Relaxed structures: Mn2AlAs

Films of Mn2AlAs with (100) faces were cut to different thicknesses. Each has the bulk's composition, and bare surfaces. Indices refer to the conventional cell of the ordered crystal (P21). The in-plane lattice was held at the bulk's, and all atoms relaxed.

The (100) surface of Mn2AlAs (P21), 4.7 Å film, spin-polarized, relaxed in PBE:
8
Lattice="4.7286 0 0 0 4.8112 0 0 0 16.7559" pbc="T T F"
As 1.677 0.992 6.401
Mn 4.046 1.55 6.649
Al 0.686 3.374 7.728
Mn 3.048 4.432 7.997
Mn 0.684 0.894 8.759
Al 3.05 1.952 9.028
Mn 1.682 3.777 10.107
As 4.041 4.334 10.355

The (100) surface of Mn2AlAs (P21), 9.4 Å film, spin-polarized, relaxed in PBE:
16
Lattice="4.7286 0 0 0 4.8112 0 0 0 21.4607" pbc="T T F"
As 1.791 0.817 6.377
Mn 4.201 1.134 6.635
Al 0.593 3.331 7.697
Mn 2.932 4.44 8.108
Al 3.064 2.013 8.704
Mn 0.689 0.826 8.9
Mn 1.663 3.486 10.164
As 3.981 4.339 10.323
As 1.617 1.245 11.137
Mn 4.027 2.097 11.297
Mn 3.053 4.757 12.561
Al 0.699 3.57 12.757
Mn 0.568 1.144 13.353
Al 2.957 2.252 13.764
Mn 1.837 4.449 14.825
As 4.156 4.767 15.084

The (100) surface of Mn2AlAs (P21), 14.1 Å film, spin-polarized, relaxed in PBE:
24
Lattice="4.7286 0 0 0 4.8112 0 0 0 26.1655" pbc="T T F"
As 1.785 0.781 6.383
Mn 4.2 1.129 6.641
Al 0.599 3.341 7.722
Mn 2.936 4.434 8.114
Al 3.061 2.007 8.707
Mn 0.699 0.85 8.931
Mn 1.677 3.482 10.171
As 3.988 4.348 10.321
As 1.621 1.255 11.202
Mn 4.086 2.068 11.203
Mn 3.008 4.719 12.541
Al 0.714 3.576 12.676
Al 3.078 2.265 13.489
Mn 0.643 1.121 13.625
Mn 1.722 3.772 14.963
As 3.986 4.586 14.963
As 1.623 1.493 15.844
Mn 4.041 2.359 15.995
Mn 3.063 0.179 17.234
Al 0.696 3.834 17.458
Mn 0.571 1.407 18.051
Al 2.963 2.5 18.443
Mn 1.836 4.712 19.524
As 4.149 0.249 19.782
